Relaxed structures: MgCdS2

In MgCdS2, one S atom in 16 (next to 4 Cd and 2 Mg) was replaced by P, As or Se. All runs used one cell of 32 atoms, in which the atoms and the lattice relaxed.

MgCdS2 (Pmmn), relaxed in r2SCAN+rVV10:
{"group": "Pmmn", "origin": 2, "cell": {"a": 3.759, "b": 5.312, "c": 7.543}, "sites": [["Cd", "2a", 0.25, 0.25, 0.6271], ["Mg", "2a", 0.25, 0.25, 0.1216], ["S", "2b", 0.25, 0.75, 0.1151], ["S", "2b", 0.25, 0.75, 0.6352]]}

MgCdS2 (Pmmn), relaxed in CAM-B3LYP+SOC:
{"group": "Pmmn", "origin": 2, "cell": {"a": 3.778, "b": 5.341, "c": 7.584}, "sites": [["Cd", "2a", 0.25, 0.25, 0.6285], ["Mg", "2a", 0.25, 0.25, 0.1211], ["S", "2b", 0.25, 0.75, 0.114], ["S", "2b", 0.25, 0.75, 0.6359]]}

P substituting for S (next to 4 Cd and 2 Mg) in MgCdS2 (Pmmn), 1 in 16, relaxed in r2SCAN:
{"group": "Fmm2", "cell": {"a": 10.645, "b": 15.15, "c": 15.153}, "sites": [["Cd", "8b", 0.25, 0.25, 0.0629], ["Cd", "8c", 0, 0.1222, 0.9388], ["Cd", "8c", 0, 0.1246, 0.4359], ["Cd", "8d", 0.2482, 0, 0.0648], ["Mg", "8b", 0.25, 0.25, 0.3116], ["Mg", "8c", 0, 0.1246, 0.689], ["Mg", "8c", 0, 0.128, 0.1896], ["Mg", "8d", 0.2495, 0, 0.8101], ["P", "4a", 0, 0, 0.0632], ["S", "4a", 0, 0, 0.3049], ["S", "4a", 0, 0, 0.5674], ["S", "4a", 0, 0, 0.8044], ["S", "8c", 0, 0.2471, 0.5689], ["S", "8c", 0, 0.2476, 0.8097], ["S", "16e", 0.2469, 0.1249, 0.4314], ["S", "16e", 0.2494, 0.1259, 0.193]]}

P substituting for S (next to 4 Cd and 2 Mg) in MgCdS2 (Pmmn), 1 in 16, relaxed in PBEsol:
{"group": "Fmm2", "cell": {"a": 10.564, "b": 15.058, "c": 15.021}, "sites": [["Cd", "8b", 0.25, 0.25, 0.437], ["Cd", "8c", 0, 0.1225, 0.0615], ["Cd", "8c", 0, 0.1243, 0.5645], ["Cd", "8d", 0.2481, 0, 0.9346], ["Mg", "8b", 0.25, 0.25, 0.1876], ["Mg", "8c", 0, 0.1247, 0.3116], ["Mg", "8c", 0, 0.1279, 0.8115], ["Mg", "8d", 0.2493, 0, 0.1893], ["P", "4a", 0, 0, 0.9383], ["S", "4a", 0, 0, 0.1954], ["S", "4a", 0, 0, 0.4333], ["S", "4a", 0, 0, 0.6953], ["S", "8c", 0, 0.247, 0.4322], ["S", "8c", 0, 0.2472, 0.1895], ["S", "16e", 0.2465, 0.1247, 0.5675], ["S", "16e", 0.2493, 0.1261, 0.8074]]}

P substituting for S (next to 4 Cd and 2 Mg) in MgCdS2 (Pmmn), 1 in 16, relaxed in r2SCAN+rVV10:
{"group": "Fmm2", "cell": {"a": 10.609, "b": 15.094, "c": 15.096}, "sites": [["Cd", "8b", 0.25, 0.25, 0.0628], ["Cd", "8c", 0, 0.1224, 0.9389], ["Cd", "8c", 0, 0.1245, 0.4359], ["Cd", "8d", 0.2482, 0, 0.0646], ["Mg", "8b", 0.25, 0.25, 0.3116], ["Mg", "8c", 0, 0.1247, 0.6891], ["Mg", "8c", 0, 0.1276, 0.1891], ["Mg", "8d", 0.2494, 0, 0.8102], ["P", "4a", 0, 0, 0.0633], ["S", "4a", 0, 0, 0.3051], ["S", "4a", 0, 0, 0.5675], ["S", "4a", 0, 0, 0.8045], ["S", "8c", 0, 0.2471, 0.5688], ["S", "8c", 0, 0.2475, 0.8098], ["S", "16e", 0.2469, 0.1249, 0.4314], ["S", "16e", 0.2494, 0.1259, 0.193]]}

As substituting for S (next to 4 Cd and 2 Mg) in MgCdS2 (Pmmn), 1 in 16, relaxed in r2SCAN:
{"group": "Fmm2", "cell": {"a": 10.674, "b": 15.182, "c": 15.189}, "sites": [["As", "4a", 0, 0, 0.0633], ["Cd", "8b", 0.25, 0.25, 0.063], ["Cd", "8c", 0, 0.1243, 0.9366], ["Cd", "8c", 0, 0.1246, 0.436], ["Cd", "8d", 0.2477, 0, 0.5647], ["Mg", "8b", 0.25, 0.25, 0.3116], ["Mg", "8c", 0, 0.1247, 0.689], ["Mg", "8c", 0, 0.1302, 0.1915], ["Mg", "8d", 0.2497, 0, 0.81], ["S", "4a", 0, 0, 0.3049], ["S", "4a", 0, 0, 0.5679], ["S", "4a", 0, 0, 0.804], ["S", "8c", 0, 0.2465, 0.5691], ["S", "8c", 0, 0.2473, 0.8097], ["S", "16e", 0.2462, 0.1251, 0.4312], ["S", "16e", 0.2494, 0.1262, 0.1933]]}

As substituting for S (next to 4 Cd and 2 Mg) in MgCdS2 (Pmmn), 1 in 16, relaxed in PBEsol:
{"group": "Fmm2", "cell": {"a": 10.593, "b": 15.09, "c": 15.058}, "sites": [["As", "4a", 0, 0, 0.9381], ["Cd", "8b", 0.25, 0.25, 0.437], ["Cd", "8c", 0, 0.1242, 0.5645], ["Cd", "8c", 0, 0.1247, 0.0638], ["Cd", "8d", 0.2474, 0, 0.4346], ["Mg", "8b", 0.25, 0.25, 0.1875], ["Mg", "8c", 0, 0.1247, 0.3117], ["Mg", "8c", 0, 0.1303, 0.8092], ["Mg", "8d", 0.2494, 0, 0.1894], ["S", "4a", 0, 0, 0.1958], ["S", "4a", 0, 0, 0.4329], ["S", "4a", 0, 0, 0.6953], ["S", "8c", 0, 0.2465, 0.432], ["S", "8c", 0, 0.247, 0.1896], ["S", "16e", 0.2459, 0.1249, 0.5676], ["S", "16e", 0.2493, 0.1264, 0.8071]]}

As substituting for S (next to 4 Cd and 2 Mg) in MgCdS2 (Pmmn), 1 in 16, relaxed in r2SCAN+rVV10:
{"group": "Fmm2", "cell": {"a": 10.637, "b": 15.125, "c": 15.131}, "sites": [["As", "4a", 0, 0, 0.0635], ["Cd", "8b", 0.25, 0.25, 0.0628], ["Cd", "8c", 0, 0.1244, 0.9368], ["Cd", "8c", 0, 0.1245, 0.436], ["Cd", "8d", 0.2477, 0, 0.5645], ["Mg", "8b", 0.25, 0.25, 0.3116], ["Mg", "8c", 0, 0.1246, 0.689], ["Mg", "8c", 0, 0.13, 0.1913], ["Mg", "8d", 0.2495, 0, 0.8101], ["S", "4a", 0, 0, 0.3052], ["S", "4a", 0, 0, 0.5678], ["S", "4a", 0, 0, 0.8042], ["S", "8c", 0, 0.2464, 0.5689], ["S", "8c", 0, 0.2474, 0.8096], ["S", "16e", 0.2464, 0.1251, 0.4313], ["S", "16e", 0.2495, 0.1261, 0.1932]]}

Se substituting for S (next to 4 Cd and 2 Mg) in MgCdS2 (Pmmn), 1 in 16, relaxed in r2SCAN:
{"group": "Fmm2", "cell": {"a": 10.692, "b": 15.139, "c": 15.196}, "sites": [["Cd", "8b", 0.25, 0.25, 0.0637], ["Cd", "8c", 0, 0.125, 0.4363], ["Cd", "8c", 0, 0.1269, 0.9341], ["Cd", "8d", 0.2455, 0, 0.5636], ["Mg", "8b", 0.25, 0.25, 0.3108], ["Mg", "8c", 0, 0.1249, 0.6892], ["Mg", "8c", 0, 0.128, 0.192], ["Mg", "8d", 0.25, 0, 0.8107], ["S", "4a", 0, 0, 0.3078], ["S", "4a", 0, 0, 0.568], ["S", "4a", 0, 0, 0.8065], ["S", "8c", 0, 0.249, 0.568], ["S", "8c", 0, 0.2492, 0.8077], ["S", "16e", 0.2487, 0.1255, 0.432], ["S", "16e", 0.2499, 0.1254, 0.6929], ["Se", "4a", 0, 0, 0.066]]}

Se substituting for S (next to 4 Cd and 2 Mg) in MgCdS2 (Pmmn), 1 in 16, relaxed in PBEsol:
{"group": "Fmm2", "cell": {"a": 10.609, "b": 15.05, "c": 15.07}, "sites": [["Cd", "8b", 0.25, 0.25, 0.0638], ["Cd", "8c", 0, 0.1249, 0.436], ["Cd", "8c", 0, 0.127, 0.9339], ["Cd", "8d", 0.2453, 0, 0.5639], ["Mg", "8b", 0.25, 0.25, 0.3115], ["Mg", "8c", 0, 0.1249, 0.6885], ["Mg", "8c", 0, 0.1281, 0.1915], ["Mg", "8d", 0.25, 0, 0.8113], ["S", "4a", 0, 0, 0.308], ["S", "4a", 0, 0, 0.5671], ["S", "4a", 0, 0, 0.807], ["S", "8c", 0, 0.2491, 0.8082], ["S", "8c", 0, 0.2491, 0.567], ["S", "16e", 0.2485, 0.1254, 0.433], ["S", "16e", 0.25, 0.1254, 0.6925], ["Se", "4a", 0, 0, 0.0649]]}

Se substituting for S (next to 4 Cd and 2 Mg) in MgCdS2 (Pmmn), 1 in 16, relaxed in r2SCAN+rVV10:
{"group": "Fmm2", "cell": {"a": 10.655, "b": 15.081, "c": 15.138}, "sites": [["Cd", "8b", 0.25, 0.25, 0.0635], ["Cd", "8c", 0, 0.125, 0.4364], ["Cd", "8c", 0, 0.127, 0.9343], ["Cd", "8d", 0.2455, 0, 0.5634], ["Mg", "8b", 0.25, 0.25, 0.3108], ["Mg", "8c", 0, 0.1249, 0.6891], ["Mg", "8c", 0, 0.1279, 0.192], ["Mg", "8d", 0.2499, 0, 0.8107], ["S", "4a", 0, 0, 0.3079], ["S", "4a", 0, 0, 0.568], ["S", "4a", 0, 0, 0.8067], ["S", "8c", 0, 0.249, 0.5679], ["S", "8c", 0, 0.2493, 0.8078], ["S", "16e", 0.2488, 0.1254, 0.432], ["S", "16e", 0.2499, 0.1254, 0.6928], ["Se", "4a", 0, 0, 0.066]]}

Se substituting for S (next to 4 Cd and 2 Mg) in MgCdS2 (Pmmn), 1 in 16, relaxed in HSE06:
{"group": "Fmm2", "cell": {"a": 10.683, "b": 15.123, "c": 15.18}, "sites": [["Cd", "8b", 0.25, 0.25, 0.0639], ["Cd", "8c", 0, 0.125, 0.436], ["Cd", "8c", 0, 0.1268, 0.9338], ["Cd", "8d", 0.2454, 0, 0.5639], ["Mg", "8b", 0.25, 0.25, 0.3109], ["Mg", "8c", 0, 0.125, 0.6891], ["Mg", "8c", 0, 0.1281, 0.1921], ["Mg", "8d", 0.25, 0, 0.3107], ["S", "4a", 0, 0, 0.3075], ["S", "4a", 0, 0, 0.5681], ["S", "4a", 0, 0, 0.8062], ["S", "8c", 0, 0.2489, 0.5681], ["S", "8c", 0, 0.2491, 0.8077], ["S", "16e", 0.2486, 0.1255, 0.4319], ["S", "16e", 0.25, 0.1254, 0.1931], ["Se", "4a", 0, 0, 0.0659]]}

Se substituting for S (next to 4 Cd and 2 Mg) in MgCdS2 (Pmmn), 1 in 16, relaxed in CAM-B3LYP+SOC:
{"group": "Fmm2", "cell": {"a": 10.711, "b": 15.156, "c": 15.222}, "sites": [["Cd", "8b", 0.25, 0.25, 0.0641], ["Cd", "8c", 0, 0.125, 0.4357], ["Cd", "8c", 0, 0.1266, 0.9336], ["Cd", "8d", 0.2455, 0, 0.5643], ["Mg", "8b", 0.25, 0.25, 0.3107], ["Mg", "8c", 0, 0.125, 0.6893], ["Mg", "8c", 0, 0.1282, 0.1923], ["Mg", "8d", 0.2498, 0, 0.3104], ["S", "4a", 0, 0, 0.3071], ["S", "4a", 0, 0, 0.5684], ["S", "4a", 0, 0, 0.8058], ["S", "8c", 0, 0.2489, 0.5686], ["S", "8c", 0, 0.2489, 0.8074], ["S", "16e", 0.2483, 0.1255, 0.4316], ["S", "16e", 0.2498, 0.1254, 0.1934], ["Se", "4a", 0, 0, 0.0657]]}
